Relaxed structures: W3Mo3Ni2

In W3Mo3Ni2, every W atom was replaced by Nb or Ru. Each began in the structure of W3Mo3Ni2, and the atoms and the lattice relaxed within its symmetry.

W3Mo3Ni2 (P4mm), relaxed in LDA (VASP):
{"group": "P4mm", "cell": {"a": 3.819, "c": 7.67}, "sites": [["Mo", "1b", 0.5, 0.5, 0.4971], ["Mo", "2c", 0, 0.5, 0.2507], ["Ni", "1a", 0, 0, 0.5018], ["Ni", "1a", 0, 0, 0.9987], ["W", "1b", 0.5, 0.5, 0.0025], ["W", "2c", 0, 0.5, 0.7492]]}

W3Mo3Ni2 (P4mm), relaxed in MS0 (VASP):
{"group": "P4mm", "cell": {"a": 3.845, "c": 7.709}, "sites": [["Mo", "1b", 0.5, 0.5, 0.4987], ["Mo", "2c", 0, 0.5, 0.25], ["Ni", "1a", 0, 0, 0.5036], ["Ni", "1a", 0, 0, 0.9969], ["W", "1b", 0.5, 0.5, 0.0011], ["W", "2c", 0, 0.5, 0.7499]]}

Nb3Mo3Ni2 (P4mm), unstable to distortion according to a learned potential, relaxed in PBEsol (our DFT code):
{"group": "P4mm", "cell": {"a": 4.31, "c": 6.453}, "sites": [["Mo", "1b", 0.5, 0.5, 0.4922], ["Mo", "2c", 0, 0.5, 0.2534], ["Nb", "1b", 0.5, 0.5, 0.0092], ["Nb", "2c", 0, 0.5, 0.7467], ["Ni", "1a", 0, 0, 0.0305], ["Ni", "1a", 0, 0, 0.4678]]}

Nb3Mo3Ni2 (P4mm), unstable to distortion according to a learned potential, relaxed in LDA (VASP):
{"group": "P4mm", "cell": {"a": 4.279, "c": 6.416}, "sites": [["Mo", "1b", 0.5, 0.5, 0.4925], ["Mo", "2c", 0, 0.5, 0.2532], ["Nb", "1b", 0.5, 0.5, 0.0088], ["Nb", "2c", 0, 0.5, 0.747], ["Ni", "1a", 0, 0, 0.0296], ["Ni", "1a", 0, 0, 0.4686]]}

Nb3Mo3Ni2 (P4mm), unstable to distortion according to a learned potential, relaxed in MS0 (VASP):
{"group": "P4mm", "cell": {"a": 4.327, "c": 6.475}, "sites": [["Mo", "1b", 0.5, 0.5, 0.4923], ["Mo", "2c", 0, 0.5, 0.2537], ["Nb", "1b", 0.5, 0.5, 0.0095], ["Nb", "2c", 0, 0.5, 0.7466], ["Ni", "1a", 0, 0, 0.0311], ["Ni", "1a", 0, 0, 0.4664]]}

Nb3Mo3Ni2 (P4mm), unstable to distortion according to a learned potential, relaxed in HSE06 (our DFT code):
{"group": "P4mm", "cell": {"a": 4.327, "c": 6.467}, "sites": [["Mo", "1b", 0.5, 0.5, 0.4921], ["Mo", "2c", 0, 0.5, 0.2547], ["Nb", "1b", 0.5, 0.5, 0.0107], ["Nb", "2c", 0, 0.5, 0.7461], ["Ni", "1a", 0, 0, 0.033], ["Ni", "1a", 0, 0, 0.4626]]}

Ru3Mo3Ni2 (P4mm), relaxed in PBEsol (our DFT code):
{"group": "P4mm", "cell": {"a": 3.748, "c": 7.613}, "sites": [["Mo", "1b", 0.5, 0.5, 0.5186], ["Mo", "2c", 0, 0.5, 0.2438], ["Ni", "1a", 0, 0, 0.5102], ["Ni", "1a", 0, 0, 0.9854], ["Ru", "1b", 0.5, 0.5, 0.0019], ["Ru", "2c", 0, 0.5, 0.7482]]}

Ru3Mo3Ni2 (P4mm), relaxed in LDA (VASP):
{"group": "P4mm", "cell": {"a": 3.725, "c": 7.573}, "sites": [["Mo", "1b", 0.5, 0.5, 0.518], ["Mo", "2c", 0, 0.5, 0.2439], ["Ni", "1a", 0, 0, 0.5105], ["Ni", "1a", 0, 0, 0.9852], ["Ru", "1b", 0.5, 0.5, 0.0012], ["Ru", "2c", 0, 0.5, 0.7486]]}

Ru3Mo3Ni2 (P4mm), relaxed in MS0 (VASP):
{"group": "P4mm", "cell": {"a": 3.756, "c": 7.63}, "sites": [["Mo", "1b", 0.5, 0.5, 0.5189], ["Mo", "2c", 0, 0.5, 0.2431], ["Ni", "1a", 0, 0, 0.5124], ["Ni", "1a", 0, 0, 0.9846], ["Ru", "1b", 0.5, 0.5, 0.0007], ["Ru", "2c", 0, 0.5, 0.7486]]}

Ru3Mo3Ni2 (P4mm), relaxed in HSE06 (our DFT code):
{"group": "P4mm", "cell": {"a": 3.749, "c": 7.625}, "sites": [["Mo", "1b", 0.5, 0.5, 0.5263], ["Mo", "2c", 0, 0.5, 0.2413], ["Ni", "1a", 0, 0, 0.5087], ["Ni", "1a", 0, 0, 0.9846], ["Ru", "1b", 0.5, 0.5, 0.0059], ["Ru", "2c", 0, 0.5, 0.7459]]}

Ru3Mo3Ni2 (P4mm), held on the lattice of W3Mo3Ni2, relaxed in r2SCAN (our DFT code):
{"group": "P4mm", "cell": {"a": 3.861, "c": 7.738}, "sites": [["Mo", "1b", 0.5, 0.5, 0.5265], ["Mo", "2c", 0, 0.5, 0.2413], ["Ni", "1a", 0, 0, 0.51], ["Ni", "1a", 0, 0, 0.9829], ["Ru", "1b", 0.5, 0.5, 0.0072], ["Ru", "2c", 0, 0.5, 0.7454]]}

Ru3Mo3Ni2 (P4mm), held on the lattice of W3Mo3Ni2, relaxed in PBEsol (our DFT code):
{"group": "P4mm", "cell": {"a": 3.841, "c": 7.704}, "sites": [["Mo", "1b", 0.5, 0.5, 0.5238], ["Mo", "2c", 0, 0.5, 0.2419], ["Ni", "1a", 0, 0, 0.5101], ["Ni", "1a", 0, 0, 0.9844], ["Ru", "1b", 0.5, 0.5, 0.0057], ["Ru", "2c", 0, 0.5, 0.7461]]}

Ru3Mo3Ni2 (P4mm), held on the lattice of W3Mo3Ni2, relaxed in LDA (VASP):
{"group": "P4mm", "cell": {"a": 3.818, "c": 7.674}, "sites": [["Mo", "1b", 0.5, 0.5, 0.5232], ["Mo", "2c", 0, 0.5, 0.242], ["Ni", "1a", 0, 0, 0.5106], ["Ni", "1a", 0, 0, 0.9841], ["Ru", "1b", 0.5, 0.5, 0.0048], ["Ru", "2c", 0, 0.5, 0.7467]]}

Ru3Mo3Ni2 (P4mm), held on the lattice of W3Mo3Ni2, relaxed in MS0 (VASP):
{"group": "P4mm", "cell": {"a": 3.844, "c": 7.71}, "sites": [["Mo", "1b", 0.5, 0.5, 0.5237], ["Mo", "2c", 0, 0.5, 0.2414], ["Ni", "1a", 0, 0, 0.5124], ["Ni", "1a", 0, 0, 0.9839], ["Ru", "1b", 0.5, 0.5, 0.0039], ["Ru", "2c", 0, 0.5, 0.7467]]}

Ru3Mo3Ni2 (P4mm), held on the lattice of W3Mo3Ni2, relaxed in HSE06 (our DFT code):
{"group": "P4mm", "cell": {"a": 3.835, "c": 7.763}, "sites": [["Mo", "1b", 0.5, 0.5, 0.5323], ["Mo", "2c", 0, 0.5, 0.2395], ["Ni", "1a", 0, 0, 0.5084], ["Ni", "1a", 0, 0, 0.9831], ["Ru", "1b", 0.5, 0.5, 0.0097], ["Ru", "2c", 0, 0.5, 0.7438]]}
